Computed properties of CaLa2CuAl3Ge2 (Amm2)

CaLa2CuAl3Ge2 was modelled from CaLa2PtAl3Ge2 (Amm2) by replacing Pt by Cu.

How was it computed?
The DFT code relaxed the cell in r2SCAN, with the DFT code's soft PAW datasets, plane waves to 500 eV, Gaussian smearing of 0.1 eV. A copy was also relaxed with PBEsol.

Computing times, on virtual CPUs of a shared AMD EPYC server
Method | k-points | One run
r2SCAN | 8×5×5 | 92 s on 1 CPU
PBEsol | 8×5×5 | 61 s on 1 CPU
r2SCAN+SOC | 8×5×5 | 2.5 min on 16 CPUs
HSE06 | 8×5×5 | 72 s on 6 CPUs
One run is the wall time to compute the 9-atom cell from scratch, at fixed geometry with those k-points, plus any analysis of its bands, orbitals and charges, which differs between methods.

The resistivity is only the part that phonons cause in a perfect, ordered crystal, by the Boltzmann equation with harmonic phonons and no thermal expansion. In tests, half of 74 compounds measured 1.1 to 2 times r2SCAN's value, or 1.2 to 2.1 times PBEsol's, in part from their defects. A quarter measured more, carbides often several times as much, and a few about a third less than was computed. With a mean free path under about 3 nm a real metal's resistivity begins to saturate. That is left out, and may be why PBEsol puts titanium's and vanadium's about 25% high. Vanadium's is 60% high in r2SCAN, which makes its coupling too strong. The mean over directions is the inverse of the mean conductivity, and is near a polycrystal's value.

Where are the atoms?
Orthorhombic, Amm2 (No. 38), with a = 4.368 Å, b = 12.432 Å, c = 7.280 Å
Al 2b (1/2, 0, 0.362), 4e (1/2, 0.3876, 0.197)
Ca 2a (0, 0, 0.992)
Ge 4e (1/2, 0.1636, 0.085)
La 4d (0, 0.2041, 0.381)
Cu 2a (0, 0, 0.596)

What does the calculation predict?
Property | r2SCAN | PBEsol
Formation energy (eV/atom) | −0.613 | −0.585
Volume per atom (Å³) | 21.96 | 21.26
Resistivity from phonons at 300 K (mean over directions), in μΩ cm | 99 | 79
Bulk modulus (GPa) | n/a | 71

It has no band gap in r2SCAN. It has none in HSE06 either.

What is known of its stability?
At 0 K, r2SCAN finds no imaginary vibration in a supercell of 108 atoms.